Relaxed structures: La2Pd4AuSb3

In La2Pd4AuSb3, one Sb atom in 9 (4-fold site) was replaced by Cd or Bi. All runs used one cell of 30 atoms, in which the atoms and the lattice relaxed.

La2Pd4AuSb3 (C222), relaxed in r2SCAN:
{"group": "C222", "cell": {"a": 6.486, "b": 6.538, "c": 10.549}, "sites": [["Au", "2c", 0, 0.5, 0.5], ["La", "4k", 0.25, 0.25, 0.7539], ["Pd", "2a", 0, 0, 0], ["Pd", "2b", 0, 0.5, 0], ["Pd", "4k", 0.25, 0.25, 0.3738], ["Sb", "2d", 0, 0, 0.5], ["Sb", "4k", 0.25, 0.25, 0.1303]]}

La2Pd4AuSb3 (C222), relaxed in HSE06:
{"group": "C222", "cell": {"a": 6.471, "b": 6.522, "c": 10.521}, "sites": [["Au", "2c", 0, 0.5, 0.5], ["La", "4k", 0.25, 0.25, 0.7556], ["Pd", "2a", 0, 0, 0], ["Pd", "2b", 0, 0.5, 0], ["Pd", "4k", 0.25, 0.25, 0.3735], ["Sb", "2d", 0, 0, 0.5], ["Sb", "4k", 0.25, 0.25, 0.13]]}

La2Pd4AuSb3 (C222), relaxed in HISS:
{"group": "C222", "cell": {"a": 6.464, "b": 6.514, "c": 10.505}, "sites": [["Au", "2c", 0, 0.5, 0.5], ["La", "4k", 0.25, 0.25, 0.7561], ["Pd", "2a", 0, 0, 0], ["Pd", "2b", 0, 0.5, 0], ["Pd", "4k", 0.25, 0.25, 0.3734], ["Sb", "2d", 0, 0, 0.5], ["Sb", "4k", 0.25, 0.25, 0.13]]}

Cd substituting for Sb (4-fold site) in La2Pd4AuSb3 (C222), 1 in 9, relaxed in r2SCAN:
{"group": "C222", "cell": {"a": 6.415, "b": 19.338, "c": 10.797}, "sites": [["Au", "2c", 0, 0.5, 0.5], ["Au", "4h", 0, 0.157, 0.5], ["Cd", "2d", 0, 0, 0.5], ["La", "4k", 0.25, 0.25, 0.2546], ["La", "8l", 0.2489, 0.0828, 0.755], ["Pd", "2a", 0, 0, 0], ["Pd", "2b", 0, 0.5, 0], ["Pd", "4g", 0, 0.1699, 0], ["Pd", "4g", 0, 0.3303, 0], ["Pd", "4k", 0.25, 0.25, 0.6209], ["Pd", "8l", 0.2353, 0.4162, 0.361], ["Sb", "4h", 0, 0.3344, 0.5], ["Sb", "4k", 0.25, 0.25, 0.8612], ["Sb", "8l", 0.2491, 0.0843, 0.1265]]}

Cd substituting for Sb (4-fold site) in La2Pd4AuSb3 (C222), 1 in 9, relaxed in PBEsol:
{"group": "C222", "cell": {"a": 6.322, "b": 19.067, "c": 10.77}, "sites": [["Au", "2c", 0, 0.5, 0.5], ["Au", "4h", 0, 0.157, 0.5], ["Cd", "2d", 0, 0, 0.5], ["La", "4k", 0.25, 0.25, 0.2574], ["La", "8l", 0.2478, 0.0822, 0.7525], ["Pd", "2a", 0, 0, 0], ["Pd", "2b", 0, 0.5, 0], ["Pd", "4g", 0, 0.1709, 0], ["Pd", "4g", 0, 0.3295, 0], ["Pd", "4k", 0.25, 0.25, 0.6211], ["Pd", "8l", 0.2366, 0.4167, 0.3588], ["Sb", "4h", 0, 0.3355, 0.5], ["Sb", "4k", 0.25, 0.25, 0.8597], ["Sb", "8l", 0.2493, 0.0848, 0.1254]]}

Cd substituting for Sb (4-fold site) in La2Pd4AuSb3 (C222), 1 in 9, relaxed in HSE06:
{"group": "C222", "cell": {"a": 6.429, "b": 19.329, "c": 10.741}, "sites": [["Au", "2c", 0, 0.5, 0.5], ["Au", "4h", 0, 0.1578, 0.5], ["Cd", "2d", 0, 0, 0.5], ["La", "4k", 0.25, 0.25, 0.2505], ["La", "8l", 0.2498, 0.0834, 0.76], ["Pd", "2a", 0, 0, 0], ["Pd", "2b", 0, 0.5, 0], ["Pd", "4g", 0, 0.1692, 0], ["Pd", "4g", 0, 0.331, 0], ["Pd", "4k", 0.25, 0.25, 0.6215], ["Pd", "8l", 0.2326, 0.4149, 0.3616], ["Sb", "4h", 0, 0.3337, 0.5], ["Sb", "4k", 0.25, 0.25, 0.8625], ["Sb", "8l", 0.2489, 0.0839, 0.1268]]}

Cd substituting for Sb (4-fold site) in La2Pd4AuSb3 (C222), 1 in 9, relaxed in HISS:
{"group": "C222", "cell": {"a": 6.435, "b": 19.316, "c": 10.711}, "sites": [["Au", "2c", 0, 0.5, 0.5], ["Au", "4h", 0, 0.1576, 0.5], ["Cd", "2d", 0, 0, 0.5], ["La", "4k", 0.25, 0.25, 0.2491], ["La", "8l", 0.2498, 0.4165, 0.7619], ["Pd", "2a", 0, 0, 0], ["Pd", "2b", 0, 0.5, 0], ["Pd", "4g", 0, 0.1692, 0], ["Pd", "4g", 0, 0.3309, 0], ["Pd", "4k", 0.25, 0.25, 0.6206], ["Pd", "8l", 0.2321, 0.4147, 0.3617], ["Sb", "4h", 0, 0.3338, 0.5], ["Sb", "4k", 0.25, 0.25, 0.8624], ["Sb", "8l", 0.2488, 0.0839, 0.1267]]}

Bi substituting for Sb (4-fold site) in La2Pd4AuSb3 (C222), 1 in 9, relaxed in r2SCAN:
{"group": "C222", "cell": {"a": 6.483, "b": 19.616, "c": 10.618}, "sites": [["Au", "2c", 0, 0.5, 0.5], ["Au", "4h", 0, 0.1642, 0.5], ["Bi", "2d", 0, 0, 0.5], ["La", "4k", 0.25, 0.25, 0.2478], ["La", "8l", 0.2485, 0.4162, 0.7569], ["Pd", "2a", 0, 0, 0], ["Pd", "2b", 0, 0.5, 0], ["Pd", "4g", 0, 0.1682, 0], ["Pd", "4g", 0, 0.3316, 0], ["Pd", "4k", 0.25, 0.25, 0.6238], ["Pd", "8l", 0.2393, 0.4145, 0.3678], ["Sb", "4h", 0, 0.3329, 0.5], ["Sb", "4k", 0.25, 0.25, 0.8665], ["Sb", "8l", 0.2496, 0.0839, 0.1272]]}

Bi substituting for Sb (4-fold site) in La2Pd4AuSb3 (C222), 1 in 9, relaxed in PBEsol:
{"group": "C222", "cell": {"a": 6.397, "b": 19.334, "c": 10.594}, "sites": [["Au", "2c", 0, 0.5, 0.5], ["Au", "4h", 0, 0.1646, 0.5], ["Bi", "2d", 0, 0, 0.5], ["La", "4k", 0.25, 0.25, 0.2491], ["La", "8l", 0.2487, 0.4162, 0.7552], ["Pd", "2a", 0, 0, 0], ["Pd", "2b", 0, 0.5, 0], ["Pd", "4g", 0, 0.1682, 0], ["Pd", "4g", 0, 0.3317, 0], ["Pd", "4k", 0.25, 0.25, 0.6261], ["Pd", "8l", 0.2399, 0.4146, 0.3663], ["Sb", "4h", 0, 0.3329, 0.5], ["Sb", "4k", 0.25, 0.25, 0.8669], ["Sb", "8l", 0.2496, 0.0839, 0.1273]]}

Bi substituting for Sb (4-fold site) in La2Pd4AuSb3 (C222), 1 in 9, relaxed in HSE06:
{"group": "C222", "cell": {"a": 6.469, "b": 19.566, "c": 10.589}, "sites": [["Au", "2c", 0, 0.5, 0.5], ["Au", "4h", 0, 0.1644, 0.5], ["Bi", "2d", 0, 0, 0.5], ["La", "4k", 0.25, 0.25, 0.2456], ["La", "8l", 0.2486, 0.4161, 0.7588], ["Pd", "2a", 0, 0, 0], ["Pd", "2b", 0, 0.5, 0], ["Pd", "4g", 0, 0.1679, 0], ["Pd", "4g", 0, 0.3319, 0], ["Pd", "4k", 0.25, 0.25, 0.6242], ["Pd", "8l", 0.2395, 0.4144, 0.3677], ["Sb", "4h", 0, 0.3329, 0.5], ["Sb", "4k", 0.25, 0.25, 0.8671], ["Sb", "8l", 0.2497, 0.0838, 0.1272]]}

Bi substituting for Sb (4-fold site) in La2Pd4AuSb3 (C222), 1 in 9, relaxed in HISS:
{"group": "C222", "cell": {"a": 6.463, "b": 19.555, "c": 10.571}, "sites": [["Au", "2c", 0, 0.5, 0.5], ["Au", "4h", 0, 0.1643, 0.5], ["Bi", "2d", 0, 0, 0.5], ["La", "4k", 0.25, 0.25, 0.2451], ["La", "8l", 0.2487, 0.4161, 0.7596], ["Pd", "2a", 0, 0, 0], ["Pd", "2b", 0, 0.5, 0], ["Pd", "4g", 0, 0.1679, 0], ["Pd", "4g", 0, 0.3318, 0], ["Pd", "4k", 0.25, 0.25, 0.6238], ["Pd", "8l", 0.2394, 0.4144, 0.3676], ["Sb", "4h", 0, 0.3331, 0.5], ["Sb", "4k", 0.25, 0.25, 0.867], ["Sb", "8l", 0.2496, 0.0838, 0.1269]]}
